Relaxed structures: Sc8SnSb5

In Sc8SnSb5, one Sb atom in 10 (site 1 of 2) was replaced by As, Pb or Bi. All runs used one cell of 28 atoms, in which the atoms and the lattice relaxed.

Sc8SnSb5 (I-4), relaxed in HSE06:
{"group": "I-4", "cell": {"a": 8.686, "c": 8.64}, "sites": [["Sb", "2d", 0, 0.5, 0.75], ["Sb", "8g", 0.1261, 0.7495, 0.375], ["Sc", "8g", 0.0736, 0.8264, 0.6987], ["Sc", "8g", 0.075, 0.6742, 0.0507], ["Sn", "2a", 0, 0, 0]]}

As substituting for Sb (site 1 of 2) in Sc8SnSb5 (I-4), 1 in 10, relaxed in r2SCAN:
{"group": "P-4", "cell": {"a": 8.632, "c": 8.698}, "sites": [["As", "1d", 0.5, 0.5, 0.5], ["Sb", "1a", 0, 0, 0], ["Sb", "4h", 0.1225, 0.2512, 0.6249], ["Sb", "4h", 0.2501, 0.6231, 0.8779], ["Sc", "4h", 0.0757, 0.3248, 0.9513], ["Sc", "4h", 0.0765, 0.1751, 0.3006], ["Sc", "4h", 0.1906, 0.5712, 0.5494], ["Sc", "4h", 0.3269, 0.5732, 0.2068], ["Sn", "2g", 0, 0.5, 0.2533]]}

As substituting for Sb (site 1 of 2) in Sc8SnSb5 (I-4), 1 in 10, relaxed in PBEsol:
{"group": "P-4", "cell": {"a": 8.533, "c": 8.586}, "sites": [["As", "1d", 0.5, 0.5, 0.5], ["Sb", "1a", 0, 0, 0], ["Sb", "4h", 0.1222, 0.2515, 0.6245], ["Sb", "4h", 0.2502, 0.6239, 0.8787], ["Sc", "4h", 0.0758, 0.3249, 0.9508], ["Sc", "4h", 0.0762, 0.174, 0.3003], ["Sc", "4h", 0.1901, 0.5722, 0.5502], ["Sc", "4h", 0.3284, 0.5736, 0.2076], ["Sn", "2g", 0, 0.5, 0.2535]]}

As substituting for Sb (site 1 of 2) in Sc8SnSb5 (I-4), 1 in 10, relaxed in HSE06:
{"group": "P-4", "cell": {"a": 8.606, "c": 8.68}, "sites": [["As", "1d", 0.5, 0.5, 0.5], ["Sb", "1a", 0, 0, 0], ["Sb", "4h", 0.1222, 0.2512, 0.6248], ["Sb", "4h", 0.2498, 0.6228, 0.8788], ["Sc", "4h", 0.0758, 0.3243, 0.9512], ["Sc", "4h", 0.0767, 0.1746, 0.3008], ["Sc", "4h", 0.1915, 0.571, 0.55], ["Sc", "4h", 0.3272, 0.5728, 0.2071], ["Sn", "2g", 0, 0.5, 0.2538]]}

As substituting for Sb (site 1 of 2) in Sc8SnSb5 (I-4), 1 in 10, relaxed in HISS:
{"group": "P-4", "cell": {"a": 8.594, "c": 8.678}, "sites": [["As", "1d", 0.5, 0.5, 0.5], ["Sb", "1a", 0, 0, 0], ["Sb", "4h", 0.1222, 0.2509, 0.6252], ["Sb", "4h", 0.2497, 0.6221, 0.8785], ["Sc", "4h", 0.0759, 0.3243, 0.9516], ["Sc", "4h", 0.0772, 0.1752, 0.3009], ["Sc", "4h", 0.1918, 0.5706, 0.5495], ["Sc", "4h", 0.3264, 0.5725, 0.207], ["Sn", "2g", 0, 0.5, 0.2537]]}

Pb substituting for Sb (site 1 of 2) in Sc8SnSb5 (I-4), 1 in 10, relaxed in r2SCAN:
{"group": "P-4", "cell": {"a": 8.72, "c": 8.687}, "sites": [["Pb", "1d", 0.5, 0.5, 0.5], ["Sb", "1a", 0, 0, 0], ["Sb", "4h", 0.1258, 0.2495, 0.6252], ["Sb", "4h", 0.2503, 0.6256, 0.8736], ["Sc", "4h", 0.0738, 0.326, 0.9495], ["Sc", "4h", 0.0741, 0.1751, 0.3001], ["Sc", "4h", 0.1714, 0.5745, 0.5501], ["Sc", "4h", 0.3245, 0.5756, 0.1968], ["Sn", "2g", 0, 0.5, 0.2489]]}

Pb substituting for Sb (site 1 of 2) in Sc8SnSb5 (I-4), 1 in 10, relaxed in PBEsol:
{"group": "P-4", "cell": {"a": 8.613, "c": 8.593}, "sites": [["Pb", "1d", 0.5, 0.5, 0.5], ["Sb", "1a", 0, 0, 0], ["Sb", "4h", 0.1263, 0.2496, 0.625], ["Sb", "4h", 0.2502, 0.6257, 0.8734], ["Sc", "4h", 0.0743, 0.3258, 0.9493], ["Sc", "4h", 0.0747, 0.1743, 0.2999], ["Sc", "4h", 0.1708, 0.5751, 0.5501], ["Sc", "4h", 0.3249, 0.5761, 0.1964], ["Sn", "2g", 0, 0.5, 0.2488]]}

Pb substituting for Sb (site 1 of 2) in Sc8SnSb5 (I-4), 1 in 10, relaxed in HSE06:
{"group": "P-4", "cell": {"a": 8.712, "c": 8.633}, "sites": [["Pb", "1d", 0.5, 0.5, 0.5], ["Sb", "1a", 0, 0, 0], ["Sb", "4h", 0.1271, 0.2491, 0.625], ["Sb", "4h", 0.2501, 0.6267, 0.8736], ["Sc", "4h", 0.0735, 0.3269, 0.9479], ["Sc", "4h", 0.0738, 0.1745, 0.3005], ["Sc", "4h", 0.17, 0.5737, 0.5511], ["Sc", "4h", 0.326, 0.5749, 0.1957], ["Sn", "2g", 0, 0.5, 0.2483]]}

Pb substituting for Sb (site 1 of 2) in Sc8SnSb5 (I-4), 1 in 10, relaxed in HISS:
{"group": "P-4", "cell": {"a": 8.743, "c": 8.558}, "sites": [["Pb", "1d", 0.5, 0.5, 0.5], ["Sb", "1a", 0, 0, 0], ["Sb", "4h", 0.1307, 0.2485, 0.6249], ["Sb", "4h", 0.2496, 0.6303, 0.8739], ["Sc", "4h", 0.0729, 0.3298, 0.9458], ["Sc", "4h", 0.0732, 0.1726, 0.3018], ["Sc", "4h", 0.1684, 0.572, 0.5531], ["Sc", "4h", 0.3286, 0.5731, 0.1941], ["Sn", "2g", 0, 0.5, 0.2487]]}

Bi substituting for Sb (site 1 of 2) in Sc8SnSb5 (I-4), 1 in 10, relaxed in r2SCAN:
{"group": "P-4", "cell": {"a": 8.726, "c": 8.683}, "sites": [["Bi", "1d", 0.5, 0.5, 0.5], ["Sb", "1a", 0, 0, 0], ["Sb", "4h", 0.1269, 0.2491, 0.6252], ["Sb", "4h", 0.2507, 0.6258, 0.8727], ["Sc", "4h", 0.0733, 0.3264, 0.9488], ["Sc", "4h", 0.0749, 0.175, 0.3002], ["Sc", "4h", 0.1685, 0.5752, 0.5501], ["Sc", "4h", 0.3237, 0.5761, 0.1955], ["Sn", "2g", 0, 0.5, 0.2486]]}

Bi substituting for Sb (site 1 of 2) in Sc8SnSb5 (I-4), 1 in 10, relaxed in PBEsol:
{"group": "P-4", "cell": {"a": 8.617, "c": 8.59}, "sites": [["Bi", "1d", 0.5, 0.5, 0.5], ["Sb", "1a", 0, 0, 0], ["Sb", "4h", 0.127, 0.2493, 0.6251], ["Sb", "4h", 0.2504, 0.6258, 0.8728], ["Sc", "4h", 0.0739, 0.3259, 0.9491], ["Sc", "4h", 0.0754, 0.1741, 0.3001], ["Sc", "4h", 0.1689, 0.5756, 0.55], ["Sc", "4h", 0.3244, 0.5766, 0.1955], ["Sn", "2g", 0, 0.5, 0.2486]]}

Bi substituting for Sb (site 1 of 2) in Sc8SnSb5 (I-4), 1 in 10, relaxed in HSE06:
{"group": "P-4", "cell": {"a": 8.718, "c": 8.626}, "sites": [["Bi", "1d", 0.5, 0.5, 0.5], ["Sb", "1a", 0, 0, 0], ["Sb", "4h", 0.1285, 0.2489, 0.6249], ["Sb", "4h", 0.2507, 0.6272, 0.8726], ["Sc", "4h", 0.0727, 0.3273, 0.9471], ["Sc", "4h", 0.0745, 0.1743, 0.3006], ["Sc", "4h", 0.1672, 0.5746, 0.5512], ["Sc", "4h", 0.3252, 0.5756, 0.1943], ["Sn", "2g", 0, 0.5, 0.248]]}

Bi substituting for Sb (site 1 of 2) in Sc8SnSb5 (I-4), 1 in 10, relaxed in HISS:
{"group": "P-4", "cell": {"a": 8.739, "c": 8.566}, "sites": [["Bi", "1d", 0.5, 0.5, 0.5], ["Sb", "1a", 0, 0, 0], ["Sb", "4h", 0.1313, 0.2486, 0.6246], ["Sb", "4h", 0.2505, 0.6301, 0.8725], ["Sc", "4h", 0.072, 0.3292, 0.9451], ["Sc", "4h", 0.0737, 0.1731, 0.3014], ["Sc", "4h", 0.1655, 0.5735, 0.5526], ["Sc", "4h", 0.3272, 0.5743, 0.1927], ["Sn", "2g", 0, 0.5, 0.2477]]}
